Relaxed structures: Zr4InC2S

Films of Zr4InC2S with (11-20) faces were cut to different thicknesses. Each has the bulk's composition, and bare surfaces. Indices refer to the conventional cell of the ordered crystal (P-6m2). The in-plane lattice was held at the bulk's, and all atoms relaxed.

Zr4InC2S (P-6m2), relaxed in PBEsol:
{"group": "P-6m2", "cell": {"a": 3.357, "c": 13.499}, "sites": [["C", "2h", "1/3", "2/3", 0.2733], ["In", "1e", "2/3", "1/3", 0], ["S", "1b", 0, 0, 0.5], ["Zr", "2g", 0, 0, 0.184], ["Zr", "2i", "2/3", "1/3", 0.3664]]}

Zr4InC2S (P-6m2), relaxed in r2SCAN+D3(BJ):
{"group": "P-6m2", "cell": {"a": 3.38, "c": 13.533}, "sites": [["C", "2h", "1/3", "2/3", 0.2736], ["In", "1e", "2/3", "1/3", 0], ["S", "1b", 0, 0, 0.5], ["Zr", "2g", 0, 0, 0.1834], ["Zr", "2i", "2/3", "1/3", 0.3654]]}

The (11-20) surface of Zr4InC2S (P-6m2), 5.0 Å film, relaxed in r2SCAN:
24
Lattice="13.5945 0 0 0 5.8815 0 0 0 16.3572" pbc="T T F"
S 6.797 1.196 6.228
Zr 2.595 0.852 6.605
Zr 11 0.852 6.605
In 0 2.626 6.602
Zr 4.918 3.049 6.557
Zr 8.677 3.049 6.557
C 3.78 4.925 6.65
C 9.815 4.925 6.65
Zr 5.098 0.072 8.179
Zr 8.497 0.072 8.179
C 3.781 1.99 8.179
C 9.814 1.99 8.179
S 6.797 3.928 8.179
Zr 2.476 3.964 8.179
Zr 11.118 3.964 8.179
In 0 5.768 8.179
C 3.78 4.925 9.707
C 9.815 4.925 9.707
Zr 2.595 0.852 9.752
Zr 11 0.852 9.752
In 0 2.626 9.756
Zr 4.918 3.049 9.801
Zr 8.677 3.049 9.801
S 6.797 1.196 10.129

The (11-20) surface of Zr4InC2S (P-6m2), 5.0 Å film, relaxed in PBEsol:
24
Lattice="13.4988 0 0 0 5.815 0 0 0 16.3572" pbc="T T F"
S 6.749 1.137 6.274
Zr 2.576 0.848 6.635
Zr 10.923 0.848 6.635
In 0 2.637 6.63
Zr 4.93 3.014 6.594
Zr 8.568 3.014 6.594
C 3.742 4.869 6.645
C 9.757 4.869 6.645
Zr 5.085 0.081 8.179
Zr 8.414 0.081 8.179
C 3.755 1.973 8.179
C 9.744 1.973 8.179
Zr 2.485 3.912 8.179
S 6.749 3.877 8.179
Zr 11.014 3.912 8.179
In 0 5.683 8.179
Zr 2.576 0.848 9.723
Zr 10.923 0.848 9.723
In 0 2.637 9.727
C 3.742 4.869 9.712
C 9.757 4.869 9.712
Zr 4.93 3.014 9.763
Zr 8.568 3.014 9.763
S 6.749 1.137 10.083

The (11-20) surface of Zr4InC2S (P-6m2), 6.7 Å film, relaxed in r2SCAN:
32
Lattice="13.5945 0 0 0 5.8815 0 0 0 18.0358" pbc="T T F"
S 6.797 1.182 6.237
Zr 2.573 0.846 6.56
Zr 11.021 0.846 6.56
Zr 4.916 3.066 6.562
Zr 8.679 3.066 6.562
C 3.72 4.902 6.649
C 9.874 4.902 6.649
In 0 2.616 6.884
In 0 5.718 8.008
Zr 5.045 0.065 8.139
Zr 8.549 0.065 8.139
C 3.777 2.007 8.11
C 9.817 2.007 8.11
S 6.797 3.943 8.104
Zr 2.51 3.95 8.23
Zr 11.085 3.95 8.23
Zr 2.51 1.009 9.806
Zr 11.085 1.009 9.806
S 6.797 1.002 9.931
Zr 5.045 3.006 9.897
Zr 8.549 3.006 9.897
C 3.777 4.947 9.926
C 9.817 4.947 9.926
In 0 2.777 10.028
In 0 5.557 11.152
C 3.72 1.962 11.387
C 9.874 1.962 11.387
Zr 4.916 0.125 11.474
Zr 8.679 0.125 11.474
Zr 2.573 3.787 11.476
Zr 11.021 3.787 11.476
S 6.797 4.123 11.799

The (11-20) surface of Zr4InC2S (P-6m2), 6.7 Å film, relaxed in PBEsol:
32
Lattice="13.4988 0 0 0 5.815 0 0 0 18.0358" pbc="T T F"
S 6.749 1.147 6.304
Zr 2.552 0.846 6.594
Zr 10.946 0.846 6.594
Zr 4.916 3.033 6.612
Zr 8.582 3.033 6.612
C 3.682 4.847 6.66
C 9.817 4.847 6.66
In 0 2.603 6.908
In 0 5.652 8.01
C 3.737 1.982 8.126
C 9.762 1.982 8.126
S 6.749 3.894 8.126
Zr 5.022 0.064 8.152
Zr 8.477 0.064 8.152
Zr 2.492 3.903 8.239
Zr 11.007 3.903 8.239
Zr 2.492 0.995 9.796
Zr 11.007 0.995 9.796
S 6.749 0.986 9.91
Zr 5.022 2.971 9.884
Zr 8.477 2.971 9.884
C 3.737 4.89 9.91
C 9.762 4.89 9.91
In 0 2.744 10.026
In 0 5.511 11.128
Zr 4.916 0.125 11.424
Zr 8.582 0.125 11.424
C 3.682 1.939 11.375
C 9.817 1.939 11.375
Zr 2.552 3.753 11.442
Zr 10.946 3.753 11.442
S 6.749 4.055 11.732

The (11-20) surface of Zr4InC2S (P-6m2), 8.4 Å film, relaxed in r2SCAN:
40
Lattice="13.5945 0 0 0 5.8815 0 0 0 19.7144" pbc="T T F"
S 6.797 1.16 6.22
Zr 2.551 0.838 6.593
Zr 11.043 0.838 6.593
Zr 4.909 3.039 6.551
Zr 8.686 3.039 6.551
C 3.733 4.899 6.648
C 9.862 4.899 6.648
In 0 2.648 6.816
Zr 5.051 0.046 8.099
Zr 8.543 0.046 8.099
C 3.755 1.987 8.119
C 9.839 1.987 8.119
S 6.797 3.92 8.081
Zr 2.51 3.945 8.2
Zr 11.084 3.945 8.2
In 0 5.779 8.196
Zr 2.543 1.002 9.857
S 6.797 1.019 9.857
Zr 11.051 1.002 9.857
In 0 2.919 9.857
Zr 5.005 2.972 9.857
Zr 8.59 2.972 9.857
C 3.789 4.956 9.857
C 9.806 4.956 9.857
Zr 2.51 3.945 11.514
Zr 11.084 3.945 11.514
In 0 5.779 11.519
Zr 5.051 0.046 11.615
Zr 8.543 0.046 11.615
C 3.755 1.987 11.596
C 9.839 1.987 11.596
S 6.797 3.92 11.634
In 0 2.648 12.898
Zr 2.551 0.838 13.122
Zr 11.043 0.838 13.122
C 3.733 4.899 13.066
C 9.862 4.899 13.066
Zr 4.909 3.039 13.164
Zr 8.686 3.039 13.164
S 6.797 1.16 13.494

The (11-20) surface of Zr4InC2S (P-6m2), 8.4 Å film, relaxed in PBEsol:
40
Lattice="13.4988 0 0 0 5.815 0 0 0 19.7144" pbc="T T F"
S 6.749 1.13 6.284
Zr 2.531 0.835 6.631
Zr 10.968 0.835 6.631
Zr 4.907 3.003 6.605
Zr 8.592 3.003 6.605
C 3.702 4.845 6.666
C 9.797 4.845 6.666
In 0 2.643 6.836
Zr 5.027 0.046 8.126
Zr 8.472 0.046 8.126
C 3.719 1.964 8.142
C 9.779 1.964 8.142
S 6.749 3.873 8.116
Zr 2.495 3.898 8.214
Zr 11.004 3.898 8.214
In 0 5.718 8.197
Zr 2.522 0.984 9.857
S 6.749 1.003 9.857
Zr 10.977 0.984 9.857
In 0 2.895 9.857
Zr 4.98 2.934 9.857
Zr 8.519 2.934 9.857
C 3.748 4.894 9.857
C 9.751 4.894 9.857
Zr 2.495 3.898 11.5
Zr 11.004 3.898 11.5
In 0 5.718 11.518
Zr 5.027 0.046 11.588
Zr 8.472 0.046 11.588
C 3.719 1.964 11.572
C 9.779 1.964 11.572
S 6.749 3.873 11.599
In 0 2.643 12.879
C 3.702 4.845 13.048
C 9.797 4.845 13.048
Zr 2.531 0.835 13.084
Zr 10.968 0.835 13.084
Zr 4.907 3.003 13.109
Zr 8.592 3.003 13.109
S 6.749 1.13 13.431

The (11-20) surface of Zr4InC2S (P-6m2), 8.4 Å film, relaxed in r2SCAN+D3(BJ):
40
Lattice="13.5324 0 0 0 5.8552 0 0 0 19.7144" pbc="T T F"
S 6.766 1.144 6.224
Zr 4.886 3.021 6.549
Zr 8.646 3.021 6.549
Zr 2.535 0.84 6.587
Zr 10.997 0.84 6.587
C 3.713 4.877 6.649
C 9.819 4.877 6.649
In 0 2.643 6.819
Zr 5.028 0.044 8.104
Zr 8.504 0.044 8.104
C 3.736 1.978 8.122
C 9.797 1.978 8.122
S 6.766 3.898 8.086
Zr 2.492 3.928 8.203
Zr 11.04 3.928 8.203
In 0 5.761 8.197
Zr 2.524 1 9.857
S 6.766 1.01 9.857
Zr 11.009 1 9.857
In 0 2.914 9.857
Zr 4.983 2.958 9.857
Zr 8.549 2.958 9.857
C 3.767 4.933 9.857
C 9.765 4.933 9.857
Zr 2.492 3.928 11.512
Zr 11.04 3.928 11.512
In 0 5.761 11.518
Zr 5.028 0.044 11.611
Zr 8.504 0.044 11.611
C 3.736 1.978 11.593
C 9.797 1.978 11.593
S 6.766 3.898 11.629
In 0 2.643 12.895
Zr 2.535 0.84 13.128
Zr 10.997 0.84 13.128
C 3.713 4.877 13.065
C 9.819 4.877 13.065
Zr 4.886 3.021 13.166
Zr 8.646 3.021 13.166
S 6.766 1.144 13.491
